Computed properties of SbN2F5 (Immm)

The starting structure is a calculated one from the Alexandria database (agm005954766).

The geometry is from r2SCAN+D3(BJ) (our DFT code, 500 eV cutoff) under symmetry constraints. Single-point runs followed with the hybrid DSH+SOC (our DFT code). Values from the hybrid HSE06+D3(BJ) (our DFT code) and rVV10 (our DFT code) follow a separate relaxation.

Computing times, on virtual CPUs of a shared AMD EPYC server
Method | k-points | One run
r2SCAN+D3(BJ) (our DFT code) | 7×7×7 | 36 s on 1 CPU
r2SCAN+D3(BJ) (VASP) | 7×7×7 | not given
rVV10 (our DFT code) | 7×7×7 | 33 s on 1 CPU
r2SCAN (VASP) | 7×7×7 | not given
TASK (VASP) | 7×7×7 | not given
DSH+SOC (our DFT code) | 4×4×4 | 2.2 min on 4 CPUs
HSE06+D3(BJ) (our DFT code) | 4×4×4 | 44 s on 1 CPU
One run is the wall time to compute the 8-atom cell from scratch, at fixed geometry with those k-points, plus any analysis of its bands, orbitals and charges, which differs between methods. One run of DSH+SOC (our DFT code) leaves out the run for its permittivity. Semilocal runs correct the energies, forces and stresses of HSE06+D3(BJ) (our DFT code) for a coarse k-mesh, and a single run's time leaves them out.

HSE06+D3(BJ) (our DFT code): In tests on layered crystals, this functional made a layer's own lattice about 1% too small, and put the layers about 3% too close. DSH is the doubly screened hybrid on PBE, with full exact exchange at short range, a share 1/ε∞ at long range, and a range that follows from the valence electrons' density. By the cell's electronic permittivity in r2SCAN, 1/ε∞ is 52.6%. The HSE06+D3(BJ) k-mesh is coarse, which can put its gap about 0.05 eV off.

The crystal is orthorhombic (Immm). Its primitive cell in extended XYZ format, in Å:
8
Lattice="4.2787 -4.3807 -0.1435 4.2787 4.3807 -0.1435 -1.8 0 3.634" pbc="T T T"
N 1.989 0 3.248
N 4.768 0 0.099
F -0.9 0 1.817
F 1.169 1.318 0.579
F 5.589 -1.318 2.768
F 5.589 1.318 2.768
F 1.169 -1.318 0.579
Sb 0 0 0

Sb has 6 F at 1.85 to 2.03 Å.

Property | r2SCAN+D3(BJ) | HSE06+D3(BJ) | rVV10 | DSH+SOC
Band gap (eV) | 5.19 | 6.67 | 3.74 | 11.02
Formation energy (eV/atom) | −1.802 | −1.699 | −1.672 | n/a
Volume per atom (Å³) | 16.75 | 17.47 | 16.84 | n/a
Bulk modulus (GPa) | n/a | 14 | 16 | n/a
Harmonic-mean electron mass (m_e) | 1.277 | 1.227 | 1.311 | n/a
Shear modulus (GPa) | n/a | 8 | 9 | n/a

In r2SCAN+D3(BJ) the valence edge is mainly N p and F p; the conduction edge is mainly Sb s and F p. Local-orbital PBEsol+D3 in the program SIESTA disagrees on the volume per atom, giving 15.03 Å³.

At 0 K, r2SCAN+D3(BJ) finds no imaginary vibration at the zone centre, though local-orbital PBEsol+D3 in the program SIESTA finds almost no stiffness against one strain.